Relaxed structures: SrAl

In SrAl, every Al atom was replaced by Si or Zn. Each began in the structure of SrAl, and the atoms and the lattice relaxed within its symmetry.

SrAl (R-3m), relaxed in BEEF-vdW (VASP):
{"group": "R-3m", "cell": {"a": 4.501, "c": 25.227}, "sites": [["Al", "6c", 0, 0, 0.3327], ["Sr", "6c", 0, 0, 0.0908]]}

SrAl (R-3m), relaxed in LDA (GPAW):
{"group": "R-3m", "cell": {"a": 4.423, "c": 24.374}, "sites": [["Al", "6c", 0, 0, 0.3325], ["Sr", "6c", 0, 0, 0.0915]]}

SrAl (R-3m), relaxed in r2SCAN+D3(BJ) (GPAW):
{"group": "R-3m", "cell": {"a": 4.485, "c": 25.075}, "sites": [["Al", "6c", 0, 0, 0.3327], ["Sr", "6c", 0, 0, 0.091]]}

SrAl (R-3m), relaxed in HSE06 (our DFT code):
{"group": "R-3m", "cell": {"a": 4.504, "c": 25.35}, "sites": [["Al", "6c", 0, 0, 0.3329], ["Sr", "6c", 0, 0, 0.0902]]}

SrAl (R-3m), relaxed in optB88-vdW (CP2K):
{"group": "R-3m", "cell": {"a": 4.48, "c": 24.895}, "sites": [["Al", "6c", 0, 0, 0.3327], ["Sr", "6c", 0, 0, 0.0925]]}

SrSi (R-3m), relaxed in r2SCAN (our DFT code) (doubtful: two programs disagree under PBEsol):
{"group": "R-3m", "cell": {"a": 4.086, "c": 25.408}, "sites": [["Si", "6c", 0, 0, 0.3221], ["Sr", "6c", 0, 0, 0.0926]]}

SrSi (R-3m), relaxed in PBEsol (our DFT code) (doubtful: two programs disagree under PBEsol):
{"group": "R-3m", "cell": {"a": 4.066, "c": 24.765}, "sites": [["Si", "6c", 0, 0, 0.3238], ["Sr", "6c", 0, 0, 0.0919]]}

SrSi (R-3m), relaxed in BEEF-vdW (VASP):
{"group": "R-3m", "cell": {"a": 4.087, "c": 25.359}, "sites": [["Si", "6c", 0, 0, 0.3216], ["Sr", "6c", 0, 0, 0.0935]]}

SrSi (R-3m), relaxed in LDA (GPAW):
{"group": "R-3m", "cell": {"a": 4.021, "c": 24.543}, "sites": [["Si", "6c", 0, 0, 0.3229], ["Sr", "6c", 0, 0, 0.0929]]}

SrSi (R-3m), relaxed in r2SCAN+D3(BJ) (GPAW):
{"group": "R-3m", "cell": {"a": 4.065, "c": 25.193}, "sites": [["Si", "6c", 0, 0, 0.3218], ["Sr", "6c", 0, 0, 0.0936]]}

SrSi (R-3m), relaxed in HSE06 (our DFT code):
{"group": "R-3m", "cell": {"a": 4.048, "c": 25.699}, "sites": [["Si", "6c", 0, 0, 0.3198], ["Sr", "6c", 0, 0, 0.095]]}

SrSi (R-3m), relaxed in optB88-vdW (CP2K):
{"group": "R-3m", "cell": {"a": 4.062, "c": 25.29}, "sites": [["Si", "6c", 0, 0, 0.3195], ["Sr", "6c", 0, 0, 0.0963]]}

SrZn (R-3m), relaxed in r2SCAN (our DFT code):
{"group": "R-3m", "cell": {"a": 4.488, "c": 23.724}, "sites": [["Sr", "6c", 0, 0, 0.0868], ["Zn", "6c", 0, 0, 0.3334]]}

SrZn (R-3m), relaxed in PBEsol (our DFT code):
{"group": "R-3m", "cell": {"a": 4.445, "c": 23.066}, "sites": [["Sr", "6c", 0, 0, 0.0874], ["Zn", "6c", 0, 0, 0.3334]]}

SrZn (R-3m), relaxed in BEEF-vdW (VASP):
{"group": "R-3m", "cell": {"a": 4.58, "c": 23.377}, "sites": [["Sr", "6c", 0, 0, 0.0889], ["Zn", "6c", 0, 0, 0.3335]]}

SrZn (R-3m), relaxed in LDA (GPAW):
{"group": "R-3m", "cell": {"a": 4.374, "c": 22.588}, "sites": [["Sr", "6c", 0, 0, 0.0876], ["Zn", "6c", 0, 0, 0.3334]]}

SrZn (R-3m), relaxed in r2SCAN+D3(BJ) (GPAW):
{"group": "R-3m", "cell": {"a": 4.452, "c": 23.386}, "sites": [["Sr", "6c", 0, 0, 0.0884], ["Zn", "6c", 0, 0, 0.3333]]}

SrZn (R-3m), relaxed in HSE06 (our DFT code):
{"group": "R-3m", "cell": {"a": 4.611, "c": 23.265}, "sites": [["Sr", "6c", 0, 0, 0.0865], ["Zn", "6c", 0, 0, 0.3334]]}

SrZn (R-3m), relaxed in optB88-vdW (CP2K):
{"group": "R-3m", "cell": {"a": 4.535, "c": 22.883}, "sites": [["Sr", "6c", 0, 0, 0.0891], ["Zn", "6c", 0, 0, 0.3332]]}

SrSi (R-3m), held on the lattice of SrAl, relaxed in r2SCAN (our DFT code):
{"group": "R-3m", "cell": {"a": 4.505, "c": 25.392}, "sites": [["Si", "6c", 0, 0, 0.3329], ["Sr", "6c", 0, 0, 0.0827]]}

SrSi (R-3m), held on the lattice of SrAl, relaxed in PBEsol (our DFT code):
{"group": "R-3m", "cell": {"a": 4.468, "c": 24.805}, "sites": [["Si", "6c", 0, 0, 0.3328], ["Sr", "6c", 0, 0, 0.0838]]}

SrSi (R-3m), held on the lattice of SrAl, relaxed in BEEF-vdW (VASP):
{"group": "R-3m", "cell": {"a": 4.501, "c": 25.227}, "sites": [["Si", "6c", 0, 0, 0.3329], ["Sr", "6c", 0, 0, 0.0838]]}

SrSi (R-3m), held on the lattice of SrAl, relaxed in LDA (GPAW):
{"group": "R-3m", "cell": {"a": 4.423, "c": 24.375}, "sites": [["Si", "6c", 0, 0, 0.3327], ["Sr", "6c", 0, 0, 0.0847]]}

SrSi (R-3m), held on the lattice of SrAl, relaxed in r2SCAN+D3(BJ) (GPAW):
{"group": "R-3m", "cell": {"a": 4.484, "c": 25.074}, "sites": [["Si", "6c", 0, 0, 0.3327], ["Sr", "6c", 0, 0, 0.0843]]}

SrSi (R-3m), held on the lattice of SrAl, relaxed in HSE06 (our DFT code):
{"group": "R-3m", "cell": {"a": 4.504, "c": 25.353}, "sites": [["Si", "6c", 0, 0, 0.333], ["Sr", "6c", 0, 0, 0.081]]}

SrSi (R-3m), held on the lattice of SrAl, relaxed in optB88-vdW (CP2K):
{"group": "R-3m", "cell": {"a": 4.48, "c": 24.894}, "sites": [["Si", "6c", 0, 0, 0.3327], ["Sr", "6c", 0, 0, 0.0857]]}
